Ti4IrNi3 (P4/mmm)

This crystal was modelled from Zr4IrCu3 (P4/mmm; itself made from CuZr by substitution) by replacing Zr by Ti, then replacing Cu by Ni.

How was it computed?
PBEsol: plane-wave DFT (VASP), gave the structure
MACE-MPA-0: machine-learned potential, relaxed for itself
SCAN: meta-GGA DFT (VASP), at the PBEsol geometry

Computing times, on virtual CPUs of a shared server
Method | k-points | One run
PBEsol (VASP) | 7×7×13 | 2.4 min on 2 CPUs
SCAN (VASP) | 7×7×13 | 7.6 min on 6 CPUs
MACE-MPA-0 | n/a | under 1 s on 1 CPU
One run is the wall time to compute the 8-atom cell from scratch, at fixed geometry with those k-points, plus any analysis of its bands, orbitals and charges, which differs between methods.

A machine-learned potential finds that this structure, once disturbed, distorts and gains at least 21 meV per atom. The density of states is a broadened average over interpolated bands, and can be 20% or more from the value at the Fermi level itself. The properties listed below are for a state with no moment on Ni.

What does the calculation predict?
Formation energy (eV/atom): PBEsol gives −0.498, MACE-MPA-0 gives −0.488
Volume per atom (Å³): PBEsol gives 13.50, MACE-MPA-0 gives 14.06
Density of states at E_F (states/eV per atom): PBEsol gives 1.27, SCAN gives 1.14

It has no band gap in PBEsol, and the states at the Fermi level are mainly Ti d and Ni d.

What is known of its stability?
At 0 K, MACE-MPA-0 finds it unstable, with imaginary vibration at the zone centre (down to 78i cm⁻¹).

Where are the atoms?
data_Ti4IrNi3
_symmetry_space_group_name_H-M 'P4/mmm'
_symmetry_Int_Tables_number 123
_cell_length_a 6.068
_cell_length_b 6.068
_cell_length_c 2.933
_cell_angle_alpha 90
_cell_angle_beta 90
_cell_angle_gamma 90
loop_
_atom_site_label
_atom_site_fract_x
_atom_site_fract_y
_atom_site_fract_z
Ni1 0 0.5 0
Ni2 0 0 0
Ti1 0.2447 0.2447 0.5
Ir1 0.5 0.5 0